Relaxed structures: Ti2AlN

In Ti2AlN, one N atom in 8 was replaced by B or S. All runs used one cell of 32 atoms, in which the atoms and the lattice relaxed.

B substituting for N in Ti2AlN (P63/mmc), 1 in 8, relaxed in PBEsol (Quantum ESPRESSO):
{"group": "P-3m1", "cell": {"a": 5.975, "c": 13.528}, "sites": [["Al", "2d", "1/3", "2/3", 0.2522], ["Al", "6i", 0.1676, 0.3351, 0.7494], ["B", "1a", 0, 0, 0], ["N", "1b", 0, 0, 0.5], ["N", "3e", 0, 0.5, 0], ["N", "3f", 0, 0.5, 0.5], ["Ti", "2d", "1/3", "2/3", 0.584], ["Ti", "2d", "1/3", "2/3", 0.9165], ["Ti", "6i", 0.1666, 0.3331, 0.4154], ["Ti", "6i", 0.1708, 0.3415, 0.0861]]}

S substituting for N in Ti2AlN (P63/mmc), 1 in 8, relaxed in PBEsol (Quantum ESPRESSO):
{"group": "P-3m1", "cell": {"a": 6.007, "c": 13.577}, "sites": [["Al", "2d", "1/3", "2/3", 0.2559], ["Al", "6i", 0.1685, 0.337, 0.7481], ["N", "1b", 0, 0, 0.5], ["N", "3e", 0, 0.5, 0], ["N", "3f", 0, 0.5, 0.5], ["S", "1a", 0, 0, 0], ["Ti", "2d", "1/3", "2/3", 0.583], ["Ti", "2d", "1/3", "2/3", 0.9151], ["Ti", "6i", 0.1663, 0.3327, 0.4163], ["Ti", "6i", 0.1783, 0.3566, 0.0909]]}
